Relaxed structures: SiSn

In SiSn, every Sn atom was replaced by C, Ga or In. Each began in the structure of SiSn, and the atoms and the lattice relaxed within its symmetry.

SiSn (Cm), relaxed in PBEsol:
{"group": "Cm", "cell": {"a": 10.373, "b": 10.663, "c": 3.051, "beta": 90.0}, "sites": [["Si", "2a", 0.0241, 0, 0.9861], ["Si", "2a", 0.2286, 0, 0.3774], ["Si", "4b", 0.2507, 0.2347, 0.4307], ["Sn", "2a", 0.2649, 0.5, 0.2734], ["Sn", "2a", 0.4779, 0, 0.0404], ["Sn", "4b", 0.0016, 0.2401, 0.7306]]}

SiSn (Cm), relaxed in r2SCAN:
{"group": "Cm", "cell": {"a": 10.536, "b": 10.549, "c": 3.121, "beta": 90.36}, "sites": [["Si", "2a", 0.2641, 0.5, 0.7028], ["Si", "2a", 0.4831, 0.5, 0.9583], ["Si", "4b", 0.2501, 0.2677, 0.5352], ["Sn", "2a", 0.0171, 0.5, 0.9715], ["Sn", "2a", 0.2389, 0, 0.7286], ["Sn", "4b", 0.4983, 0.2633, 0.2842]]}

SiSn (Cm), relaxed in HSE06:
{"group": "Cm", "cell": {"a": 10.626, "b": 10.472, "c": 3.069, "beta": 90.42}, "sites": [["Si", "2a", 0.0139, 0, 0.0608], ["Si", "2a", 0.2372, 0, 0.2761], ["Si", "4b", 0.2511, 0.2306, 0.4777], ["Sn", "2a", 0.2611, 0.5, 0.2657], ["Sn", "2a", 0.4826, 0, 0.0339], ["Sn", "4b", 0.0015, 0.2356, 0.7041]]}

SiC (Imm2), unstable to distortion according to a learned potential, relaxed in PBEsol:
{"group": "Imm2", "cell": {"a": 3.158, "b": 10.679, "c": 5.496}, "sites": [["C", "2a", 0, 0, 0.3439], ["C", "2a", 0, 0, 0.5914], ["C", "4d", 0, 0.2825, 0.7013], ["Si", "2b", 0, 0.5, 0.2639], ["Si", "2b", 0, 0.5, 0.679], ["Si", "4d", 0, 0.2637, 0.3596]]}

SiC (Imm2), unstable to distortion according to a learned potential, relaxed in r2SCAN:
{"group": "Imm2", "cell": {"a": 3.146, "b": 11.016, "c": 5.469}, "sites": [["C", "2a", 0, 0, 0.3437], ["C", "2a", 0, 0, 0.5924], ["C", "4d", 0, 0.2778, 0.7012], ["Si", "2b", 0, 0.5, 0.2649], ["Si", "2b", 0, 0.5, 0.6787], ["Si", "4d", 0, 0.2655, 0.3591]]}

SiC (Imm2), unstable to distortion according to a learned potential, relaxed in HSE06:
{"group": "Imm2", "cell": {"a": 3.147, "b": 10.857, "c": 5.463}, "sites": [["C", "2b", 0, 0.5, 0.4104], ["C", "2b", 0, 0.5, 0.6579], ["C", "4d", 0, 0.2201, 0.2972], ["Si", "2a", 0, 0, 0.3228], ["Si", "2a", 0, 0, 0.7377], ["Si", "4d", 0, 0.2363, 0.6387]]}

SiGa (Amm2), unstable to distortion according to a learned potential, relaxed in PBEsol:
{"group": "Amm2", "cell": {"a": 2.707, "b": 10.211, "c": 9.465}, "sites": [["Ga", "2a", 0, 0, 0.4938], ["Ga", "2b", 0.5, 0, 0.7559], ["Ga", "4d", 0, 0.2444, 0.9995], ["Si", "2a", 0, 0, 0.007], ["Si", "2b", 0.5, 0, 0.2418], ["Si", "4e", 0.5, 0.2431, 0.2512]]}

SiGa (started in Amm2), unstable to distortion according to a learned potential, relaxed in r2SCAN:
{"group": "Cm", "cell": {"a": 9.506, "b": 10.274, "c": 2.724, "beta": 90.01}, "sites": [["Ga", "2a", 0.2559, 0.5, 0.3752], ["Ga", "2a", 0.494, 0, 0.8746], ["Ga", "4b", 0.499, 0.2565, 0.875], ["Si", "2a", 0.0076, 0, 0.8753], ["Si", "2a", 0.2418, 0, 0.375], ["Si", "4b", 0.2513, 0.2425, 0.375]]}

SiGa (started in Amm2), unstable to distortion according to a learned potential, relaxed in HSE06:
{"group": "Cm", "cell": {"a": 9.411, "b": 10.336, "c": 2.768, "beta": 90.02}, "sites": [["Ga", "2a", 0.257, 0.5, 0.3746], ["Ga", "2a", 0.4901, 0, 0.8753], ["Ga", "4b", 0.4992, 0.2582, 0.8751], ["Si", "2a", 0.0151, 0, 0.8747], ["Si", "2a", 0.2379, 0, 0.3752], ["Si", "4b", 0.2507, 0.2391, 0.375]]}

SiIn (Amm2), unstable to distortion according to a learned potential, relaxed in PBEsol:
{"group": "Amm2", "cell": {"a": 3.047, "b": 10.755, "c": 10.168}, "sites": [["In", "2b", 0.5, 0, 0.4864], ["In", "2b", 0.5, 0, 0.7783], ["In", "4d", 0, 0.2479, 0.997], ["Si", "2a", 0, 0, 0.024], ["Si", "2b", 0.5, 0, 0.2133], ["Si", "4e", 0.5, 0.2282, 0.252]]}

SiIn (Cm), held on the lattice of SiSn, relaxed in PBEsol:
{"group": "Cm", "cell": {"a": 10.37, "b": 10.67, "c": 3.049, "beta": 90.04}, "sites": [["In", "2a", 0.278, 0.5, 0.687], ["In", "2a", 0.4855, 0, 0.6895], ["In", "4b", 0.4958, 0.2517, 0.1887], ["Si", "2a", 0.027, 0, 0.1858], ["Si", "2a", 0.2133, 0, 0.6864], ["Si", "4b", 0.2523, 0.2291, 0.687]]}
